Computed properties of Al2NbW5 (Cmmm)

This crystal was modelled from Ta2NbW5 (I4/mmm) by rearranging the Nb and Ta atoms into a pattern of space group Cmmm, then replacing Ta by Al.

We optimised the atoms and lattice with plane-wave r2SCAN, keeping the symmetry. For comparison we relaxed it with the hybrid HSE06 and PBEsol.

Computing times, on virtual CPUs of a shared AMD EPYC server
Method | k-points | One run
r2SCAN | 5×5×5 | 98 s on 1 CPU
PBEsol | 5×5×5 | 53 s on 1 CPU
r2SCAN+SOC | 5×5×5 | 2.2 min on 2 CPUs
HSE06 | 5×5×5 | 59 s on 8 CPUs
One run is the wall time to compute the 16-atom cell from scratch, at fixed geometry with those k-points, plus any analysis of its bands, orbitals and charges, which differs between methods.

HSE06 tends to make a metal's bands too wide and its moments too large, so a GGA is often nearer to measurement. The density of states is a broadened average over interpolated bands, and can be 20% or more from the value at the Fermi level itself.

Property | Method and value
Formation energy (eV/atom) | r2SCAN gives 0.114, HSE06 gives 0.131, PBEsol gives 0.127
Volume per atom (Å³) | r2SCAN gives 15.86, HSE06 gives 15.80, PBEsol gives 15.62
Bulk modulus (GPa) | r2SCAN gives 237, PBEsol gives 240
Density of states within 0.4 eV of E_F (states/eV per atom) | r2SCAN gives 0.65, HSE06 gives 0.48, PBEsol gives 0.75
Shear modulus (GPa) | r2SCAN gives 89, PBEsol gives 79
Debye temperature from elasticity (K) | r2SCAN gives 336, PBEsol gives 317

It has no band gap in r2SCAN, and the states at the Fermi level are mainly W d. It has none in HSE06 either.

At 0 K, PBEsol finds no imaginary vibration at the zone centre, though the machine-learned potential PET-MAD-S 1.6 finds a vibration that is very soft or unstable. In r2SCAN it is unstable against its elements.

data_Al2NbW5
_symmetry_space_group_name_H-M 'Cmmm'
_symmetry_Int_Tables_number 65
_cell_length_a 6.615
_cell_length_b 13.008
_cell_length_c 5.898
_cell_angle_alpha 90
_cell_angle_beta 90
_cell_angle_gamma 90
loop_
_atom_site_label
_atom_site_fract_x
_atom_site_fract_y
_atom_site_fract_z
Al1 0 0 0
Al2 0 0.5 0.5
Nb1 0 0.2534 0.5
Al3 0 0.2534 0
W1 0 0 0.5
W2 0 0.5 0
W3 0.2449 0.1243 0.2381